Relaxed structures: CdMn2O3

In CdMn2O3, the spins of the Mn atoms were started parallel, alternating in sign from one plane of Mn to the next, or absent. Indices refer to the conventional cell of the ordered crystal (C2/m). On the hexagonal axes of the simpler crystal in which Mn and Cd aren't told apart, (010) is of the type {11-20}. The atoms, the lattice and the sizes of the moments relaxed in each state.

CdMn2O3 (C2/m), spins ferromagnetic, relaxed in PBEsol (VASP):
{"group": "C2/m", "cell": {"a": 16.557, "b": 3.17, "c": 5.574, "beta": 109.01}, "sites": [["Cd", "4i", 0.1664, 0.5, 0.3324], ["Mn", "2a", 0, 0, 0], ["Mn", "2d", 0, 0.5, 0.5], ["Mn", "4i", 0.1645, 0, 0.8348], ["O", "4i", 0.0764, 0, 0.424], ["O", "4i", 0.0785, 0.5, 0.9062], ["O", "4i", 0.2436, 0.5, 0.772]]}

CdMn2O3 (C2/m), spins alternating (010) planes, relaxed in PBEsol (VASP):
{"group": "C2/m", "cell": {"a": 16.504, "b": 3.155, "c": 5.582, "beta": 109.43}, "sites": [["Cd", "4i", 0.1676, 0.5, 0.3318], ["Mn", "2a", 0, 0, 0], ["Mn", "2d", 0, 0.5, 0.5], ["Mn", "4i", 0.1624, 0, 0.8297], ["O", "4i", 0.0763, 0, 0.4245], ["O", "4i", 0.0781, 0.5, 0.9091], ["O", "4i", 0.242, 0.5, 0.7738]]}

CdMn2O3 (C2/m), no spin, relaxed in PBEsol (VASP):
{"group": "C2/m", "cell": {"a": 14.659, "b": 2.65, "c": 6.963, "beta": 116.6}, "sites": [["Cd", "4i", 0.1664, 0.5, 0.0086], ["Mn", "2a", 0, 0, 0], ["Mn", "2d", 0, 0.5, 0.5], ["Mn", "4i", 0.1529, 0, 0.468], ["O", "4i", 0.0462, 0.5, 0.2449], ["O", "4i", 0.094, 0, 0.6573], ["O", "4i", 0.2464, 0.5, 0.6377]]}
